Relaxed structures: WP

Biaxial strain was applied to WP in the (001) plane. Positive strain is tensile. The atoms and the rest of the lattice relaxed, so that the only stress is the imposed one.

WP (Pnma), relaxed in vdW-DF3-opt2 (Quantum ESPRESSO):
{"group": "Pnma", "cell": {"a": 5.751, "b": 3.257, "c": 6.228}, "sites": [["P", "4c", 0.1845, 0.25, 0.4337], ["W", "4c", 0.014, 0.25, 0.8121]]}

WP (Pnma), +1.5% biaxial strain in the (001) plane, relaxed in r2SCAN (our DFT code):
{"group": "Pnma", "cell": {"a": 5.823, "b": 3.315, "c": 6.138}, "sites": [["P", "4c", 0.1887, 0.25, 0.4305], ["W", "4c", 0.015, 0.25, 0.813]]}

WP (Pnma), +1.5% biaxial strain in the (001) plane, relaxed in PBEsol (our DFT code):
{"group": "Pnma", "cell": {"a": 5.772, "b": 3.275, "c": 6.151}, "sites": [["P", "4c", 0.185, 0.25, 0.4329], ["W", "4c", 0.0146, 0.25, 0.8123]]}

WP (Pnma), +1.5% biaxial strain in the (001) plane, relaxed in vdW-DF3-opt2 (Quantum ESPRESSO):
{"group": "Pnma", "cell": {"a": 5.837, "b": 3.306, "c": 6.154}, "sites": [["P", "4c", 0.1876, 0.25, 0.4315], ["W", "4c", 0.0153, 0.25, 0.8126]]}

WP (Pnma), +1.5% biaxial strain in the (001) plane, relaxed in HSE06 (our DFT code):
{"group": "Pnma", "cell": {"a": 5.799, "b": 3.289, "c": 6.125}, "sites": [["P", "4c", 0.1855, 0.25, 0.4319], ["W", "4c", 0.0155, 0.25, 0.8137]]}

WP (Pnma), +3% biaxial strain in the (001) plane, relaxed in r2SCAN (our DFT code):
{"group": "Pnma", "cell": {"a": 5.909, "b": 3.364, "c": 6.067}, "sites": [["P", "4c", 0.1924, 0.25, 0.4284], ["W", "4c", 0.0162, 0.25, 0.8135]]}

WP (Pnma), +3% biaxial strain in the (001) plane, relaxed in PBEsol (our DFT code):
{"group": "Pnma", "cell": {"a": 5.857, "b": 3.323, "c": 6.078}, "sites": [["P", "4c", 0.1886, 0.25, 0.4307], ["W", "4c", 0.0157, 0.25, 0.8126]]}

WP (Pnma), +3% biaxial strain in the (001) plane, relaxed in vdW-DF3-opt2 (Quantum ESPRESSO):
{"group": "Pnma", "cell": {"a": 5.923, "b": 3.355, "c": 6.08}, "sites": [["P", "4c", 0.1913, 0.25, 0.4293], ["W", "4c", 0.0163, 0.25, 0.8128]]}

WP (Pnma), +3% biaxial strain in the (001) plane, relaxed in HSE06 (our DFT code):
{"group": "Pnma", "cell": {"a": 5.885, "b": 3.338, "c": 6.058}, "sites": [["P", "4c", 0.1884, 0.25, 0.43], ["W", "4c", 0.0168, 0.25, 0.8145]]}

WP (Pnma), +4.5% biaxial strain in the (001) plane, relaxed in r2SCAN (our DFT code):
{"group": "Pnma", "cell": {"a": 5.995, "b": 3.413, "c": 5.994}, "sites": [["P", "4c", 0.1965, 0.25, 0.4262], ["W", "4c", 0.0172, 0.25, 0.814]]}

WP (Pnma), +4.5% biaxial strain in the (001) plane, relaxed in PBEsol (our DFT code):
{"group": "Pnma", "cell": {"a": 5.942, "b": 3.372, "c": 6.002}, "sites": [["P", "4c", 0.1931, 0.25, 0.4281], ["W", "4c", 0.0163, 0.25, 0.8124]]}

WP (Pnma), +4.5% biaxial strain in the (001) plane, relaxed in vdW-DF3-opt2 (Quantum ESPRESSO):
{"group": "Pnma", "cell": {"a": 6.01, "b": 3.404, "c": 6.003}, "sites": [["P", "4c", 0.1953, 0.25, 0.4268], ["W", "4c", 0.017, 0.25, 0.8129]]}

WP (Pnma), +4.5% biaxial strain in the (001) plane, relaxed in HSE06 (our DFT code):
{"group": "Pnma", "cell": {"a": 5.971, "b": 3.386, "c": 5.99}, "sites": [["P", "4c", 0.1916, 0.25, 0.4283], ["W", "4c", 0.0182, 0.25, 0.8157]]}

WP (Pnma), +4.5% biaxial strain in the (001) plane, other dimensions held, relaxed in r2SCAN (our DFT code):
{"group": "Pnma", "cell": {"a": 5.995, "b": 3.413, "c": 6.208}, "sites": [["P", "4c", 0.198, 0.25, 0.4275], ["W", "4c", 0.0161, 0.25, 0.8147]]}

WP (Pnma), +4.5% biaxial strain in the (001) plane, other dimensions held, relaxed in PBEsol (our DFT code):
{"group": "Pnma", "cell": {"a": 5.942, "b": 3.372, "c": 6.224}, "sites": [["P", "4c", 0.1934, 0.25, 0.4299], ["W", "4c", 0.0152, 0.25, 0.8129]]}

WP (Pnma), +4.5% biaxial strain in the (001) plane, other dimensions held, relaxed in vdW-DF3-opt2 (Quantum ESPRESSO):
{"group": "Pnma", "cell": {"a": 6.01, "b": 3.404, "c": 6.228}, "sites": [["P", "4c", 0.196, 0.25, 0.4287], ["W", "4c", 0.016, 0.25, 0.8136]]}

WP (Pnma), +4.5% biaxial strain in the (001) plane, other dimensions held, relaxed in HSE06 (our DFT code):
{"group": "Pnma", "cell": {"a": 5.971, "b": 3.386, "c": 6.193}, "sites": [["P", "4c", 0.1926, 0.25, 0.4296], ["W", "4c", 0.0169, 0.25, 0.8157]]}
